Sn3Ge2Se10 (P-3m1)

The starting structure is that of SnSe2 (P-3m1), with 2/5 of the Sn replaced by Ge in one ordered arrangement.

How was it computed?
We optimised the atoms and lattice with plane-wave rVV10 in our DFT code, keeping the symmetry. For comparison we relaxed it with r2SCAN+rVV10 (our DFT code).

Computing times, on virtual CPUs of a shared AMD EPYC server
Method | k-points | One run
rVV10 (our DFT code) | 10×10×1 | 47 s on 1 CPU
r2SCAN+rVV10 (our DFT code) | 10×10×1 | 27 s on 2 CPUs
HSE06 (our DFT code) | 5×5×1 | 45 s on 4 CPUs
One run is the wall time to compute the 15-atom cell from scratch, at fixed geometry with those k-points, plus any analysis of its bands, orbitals and charges, which differs between methods.

The density of states is a broadened average over interpolated bands, and can be 20% or more from the value at the Fermi level itself. The geometry comes from the rVV10 functional, which tends to make lattice constants too large, by up to about 3%. A review of the runs doubts the band gap and highest phonon at Γ from r2SCAN+rVV10 (our DFT code), as this method may have relaxed the cell to another structure than the given one.

Where are the atoms?
The crystal is trigonal (P-3m1). Its primitive cell in extended XYZ format, in Å:
15
Lattice="3.9055 0 0 -1.9528 3.3823 0 0 0 28.8555" pbc="T T T"
Ge 0 0 11.877
Ge 0 0 16.978
Se 1.953 1.127 4.48
Se 0 2.255 1.621
Se 1.953 1.127 10.43
Se 0 2.255 7.734
Se 1.953 1.127 15.424
Se 0 2.255 13.432
Se 1.953 1.127 21.121
Se 0 2.255 18.426
Se 1.953 1.127 27.234
Se 0 2.255 24.376
Sn 0 0 0
Sn 0 0 6.1
Sn 0 0 22.755

What does the calculation predict?
Property | rVV10 | r2SCAN+rVV10
Band gap (eV) | 0.00 | 0.24
Formation energy (eV/atom) | −0.204 | −0.315
Volume per atom (Å³) | 25.41 | 24.94
Bulk modulus (GPa) | n/a | 34
Density of states within 0.4 eV of E_F (states/eV per atom) | 0.35 | n/a
Shear modulus (GPa) | n/a | 20
Highest phonon at Γ (cm⁻¹) | 230 | 285

It has no band gap in rVV10, and the states at the Fermi level are mainly Se p. BEEF-vdW in the program VASP has no result, as its relaxation didn't settle in 14 steps.

What is known of its stability?
At 0 K, rVV10 finds it unstable, with imaginary vibration at the zone centre (down to 25i cm⁻¹), though r2SCAN+rVV10 finds no imaginary vibration at the zone centre.